Relaxed structures: AgCu7

In AgCu7, every Ag atom was replaced by Zn, Ru or Ir. Each began in the structure of AgCu7, and the atoms and the lattice relaxed within its symmetry.

AgCu7 (Fm-3m), relaxed in vdW-DF-cx (SIESTA):
{"group": "Fm-3m", "cell": {"a": 7.317}, "sites": [["Ag", "4b", 0, 0, 0.5], ["Cu", "4a", 0, 0, 0], ["Cu", "24d", 0, 0.25, 0.25]]}

ZnCu7 (Fm-3m), relaxed in vdW-DF-cx (SIESTA):
{"group": "Fm-3m", "cell": {"a": 7.201}, "sites": [["Cu", "4a", 0, 0, 0], ["Cu", "24d", 0, 0.25, 0.25], ["Zn", "4b", 0, 0, 0.5]]}

RuCu7 (Fm-3m), relaxed in vdW-DF-cx (SIESTA):
{"group": "Fm-3m", "cell": {"a": 7.227}, "sites": [["Cu", "4a", 0, 0, 0], ["Cu", "24d", 0, 0.25, 0.25], ["Ru", "4b", 0, 0, 0.5]]}

IrCu7 (Fm-3m), relaxed in vdW-DF-cx (SIESTA):
{"group": "Fm-3m", "cell": {"a": 7.243}, "sites": [["Cu", "4a", 0, 0, 0], ["Cu", "24d", 0, 0.25, 0.25], ["Ir", "4b", 0, 0, 0.5]]}
